Relaxed structures: La2CoCuO6

One point defect at a time was put into La2CoCuO6: La-on-Co antisite; Co-on-Cu antisite; O interstitial. The perfect cell has 40 atoms. Its lattice was held, and the atoms relaxed.

La2CoCuO6 (R-3), spin-polarized, relaxed in PBEsol:
{"group": "R-3", "cell": {"a": 5.471, "c": 12.95}, "sites": [["Co", "3b", 0, 0, 0.5], ["Cu", "3a", 0, 0, 0], ["La", "6c", 0, 0, 0.2505], ["O", "18f", 0.0122, 0.4451, 0.2483]]}

A neutral La-on-Co antisite in La2CoCuO6 (R-3), 40-atom cell, spin-polarized, relaxed in PBEsol:
{"group": "R-3", "cell": {"a": 10.942, "c": 12.95}, "sites": [["Co", "9d", 0, 0.5, 0.5], ["Cu", "3a", 0, 0, 0], ["Cu", "9e", 0, 0.5, 0], ["La", "3b", 0, 0, 0.5], ["La", "6c", 0, 0, 0.2433], ["La", "18f", 0.0187, 0.5111, 0.7497], ["O", "18f", 0.0035, 0.284, 0.2331], ["O", "18f", 0.0218, 0.2259, 0.7397], ["O", "18f", 0.0454, 0.1884, 0.4108], ["O", "18f", 0.0733, 0.9038, 0.9144]]}

A neutral La-on-Co antisite in La2CoCuO6 (R-3), 40-atom cell, spin-polarized, relaxed in r2SCAN (doubtful):
{"group": "R-3", "cell": {"a": 11.058, "c": 13.134}, "sites": [["Co", "9d", 0, 0.5, 0.5], ["Cu", "3a", 0, 0, 0], ["Cu", "9e", 0, 0.5, 0], ["La", "3b", 0, 0, 0.5], ["La", "6c", 0, 0, 0.2436], ["La", "18f", 0.0177, 0.5104, 0.7498], ["O", "18f", 0.0026, 0.2826, 0.2329], ["O", "18f", 0.0215, 0.2261, 0.7407], ["O", "18f", 0.0437, 0.1885, 0.4107], ["O", "18f", 0.0721, 0.903, 0.9148]]}

A neutral Co-on-Cu antisite in La2CoCuO6 (R-3), 40-atom cell, spin-polarized, relaxed in PBEsol:
{"group": "R-3", "cell": {"a": 10.942, "c": 12.95}, "sites": [["Co", "3a", 0, 0, 0], ["Co", "3b", 0, 0, 0.5], ["Co", "9d", 0, 0.5, 0.5], ["Cu", "9e", 0, 0.5, 0], ["La", "6c", 0, 0, 0.2531], ["La", "18f", 0.0009, 0.5004, 0.7504], ["O", "18f", 0.0043, 0.7216, 0.7538], ["O", "18f", 0.0089, 0.2246, 0.749], ["O", "18f", 0.0483, 0.1608, 0.4185], ["O", "18f", 0.0577, 0.89, 0.9161]]}

A neutral Co-on-Cu antisite in La2CoCuO6 (R-3), 40-atom cell, spin-polarized, relaxed in r2SCAN (doubtful):
{"group": "R-3", "cell": {"a": 11.058, "c": 13.134}, "sites": [["Co", "3a", 0, 0, 0], ["Co", "3b", 0, 0, 0.5], ["Co", "9d", 0, 0.5, 0.5], ["Cu", "9e", 0, 0.5, 0], ["La", "6c", 0, 0, 0.25], ["La", "18f", 0.0009, 0.5013, 0.2506], ["O", "18f", 0.0075, 0.7244, 0.7528], ["O", "18f", 0.0087, 0.2247, 0.7514], ["O", "18f", 0.0555, 0.8864, 0.9167], ["O", "18f", 0.0575, 0.1679, 0.4174]]}

A neutral O interstitial in La2CoCuO6 (R-3), 40-atom cell, spin-polarized, relaxed in PBEsol:
41
Lattice="-5.471 -3.1587 4.3167 5.471 -3.1587 4.3167 0 6.3174 4.3167" pbc="T T T"
O -1.183 -2.05 3.149
O 2.406 -0.108 3.209
La 0.005 0.032 3.197
O -1.181 2.194 3.168
Cu 0.223 -3.043 4.26
O 3.888 -3.721 5.31
La 2.885 -1.552 5.297
La -2.762 -1.454 5.346
O 0.55 -1.324 5.287
O 4.096 0.546 5.343
O -5.201 -1.528 5.38
O -1.387 0.568 5.372
La -0.021 3.084 5.411
O -2.417 3.167 5.429
O 1.283 1.106 5.528
O -1.034 -3.104 5.593
O 1.05 5.124 5.581
Co -2.695 4.735 6.432
Co -5.441 0.008 6.467
Co 0.061 0.032 6.456
Co 2.615 4.645 6.468
O -1.198 -5.15 7.395
La -2.752 1.524 7.392
O 2.541 -3.216 7.51
O -1.155 -1.01 7.451
O -3.988 -0.557 7.492
La 2.823 1.473 7.537
O 5.246 1.552 7.462
O -3.845 3.708 7.544
La 0.13 -3.104 7.649
O 1.435 -0.516 7.6
O -0.327 1.53 7.563
O 1.742 3.53 7.577
Cu -2.713 -1.583 8.6
Cu 2.781 -1.561 8.573
O -2.137 2.494 9.49
O 1.27 -2.193 9.718
O -2.403 0.03 9.698
La 0.009 0 9.684
O 1.306 2.017 9.745
Cu 0.024 -0.009 12.905

A neutral O interstitial in La2CoCuO6 (R-3), 40-atom cell, spin-polarized, relaxed in r2SCAN (doubtful):
41
Lattice="-5.529 -3.1922 4.3782 5.529 -3.1922 4.3782 0 6.3843 4.3782" pbc="T T T"
O -1.189 -2.105 3.187
O 2.452 -0.13 3.248
O -1.211 2.198 3.23
La 0.018 0.029 3.268
Cu 0.207 -3.084 4.307
O 3.987 -3.748 5.378
O -5.278 -1.574 5.445
La 2.888 -1.584 5.392
La -2.791 -1.478 5.432
O 0.52 -1.355 5.392
O 4.058 0.59 5.422
O -1.43 0.557 5.456
La -0.028 3.109 5.475
O -2.453 3.17 5.468
O 1.251 1.108 5.564
O -1.053 -3.157 5.652
O 1.068 5.172 5.678
Co -2.717 4.779 6.54
Co -5.504 0.006 6.554
Co 0.066 0.03 6.555
Co 2.641 4.705 6.551
O -1.209 -5.224 7.493
La -2.776 1.531 7.497
O 2.56 -3.201 7.647
O -1.121 -1.006 7.581
O -3.964 -0.623 7.604
La 2.859 1.519 7.627
O 5.357 1.581 7.596
La 0.118 -3.142 7.744
O 1.51 -0.491 7.683
O -0.309 1.546 7.669
O 1.75 3.586 7.693
O -3.943 3.735 7.657
Cu -2.728 -1.605 8.719
Cu 2.806 -1.584 8.707
O -2.181 2.531 9.613
O 1.293 -2.193 9.837
La 0.027 0.03 9.811
O -2.438 0.053 9.842
O 1.333 2.111 9.892
Cu 0.022 -0.008 13.092
